Relaxed structures: YHfC4

Biaxial strain was applied to YHfC4 in the (001) plane. Positive strain is tensile. Indices refer to the conventional cell of the ordered crystal (Pmmm). The atoms and the rest of the lattice relaxed, so that the only stress is the imposed one.

YHfC4 (Pmmm), -1% biaxial strain in the (001) plane, relaxed in PBEsol (VASP):
{"group": "Pmmm", "cell": {"a": 2.706, "b": 3.578, "c": 6.138}, "sites": [["C", "2r", 0, 0.5, 0.3739], ["C", "2t", 0.5, 0.5, 0.2467], ["Hf", "1d", 0.5, 0, 0.5], ["Y", "1a", 0, 0, 0]]}

YHfC4 (Pmmm), -0.5% biaxial strain in the (001) plane, relaxed in PBEsol (VASP):
{"group": "Pmmm", "cell": {"a": 2.72, "b": 3.597, "c": 6.129}, "sites": [["C", "2r", 0, 0.5, 0.3741], ["C", "2t", 0.5, 0.5, 0.2469], ["Hf", "1d", 0.5, 0, 0.5], ["Y", "1a", 0, 0, 0]]}

YHfC4 (Pmmm), +0.5% biaxial strain in the (001) plane, relaxed in PBEsol (VASP):
{"group": "Pmmm", "cell": {"a": 2.747, "b": 3.633, "c": 6.111}, "sites": [["C", "2r", 0, 0.5, 0.3746], ["C", "2t", 0.5, 0.5, 0.2474], ["Hf", "1d", 0.5, 0, 0.5], ["Y", "1a", 0, 0, 0]]}

YHfC4 (Pmmm), +1% biaxial strain in the (001) plane, relaxed in PBEsol (VASP):
{"group": "Pmmm", "cell": {"a": 2.761, "b": 3.651, "c": 6.103}, "sites": [["C", "2r", 0, 0.5, 0.3748], ["C", "2t", 0.5, 0.5, 0.2477], ["Hf", "1d", 0.5, 0, 0.5], ["Y", "1a", 0, 0, 0]]}

YHfC4 (Pmmm), +1% biaxial strain in the (001) plane, other dimensions held, relaxed in PBEsol (VASP):
{"group": "Pmmm", "cell": {"a": 2.761, "b": 3.651, "c": 6.12}, "sites": [["C", "2r", 0, 0.5, 0.375], ["C", "2t", 0.5, 0.5, 0.2481], ["Hf", "1d", 0.5, 0, 0.5], ["Y", "1a", 0, 0, 0]]}
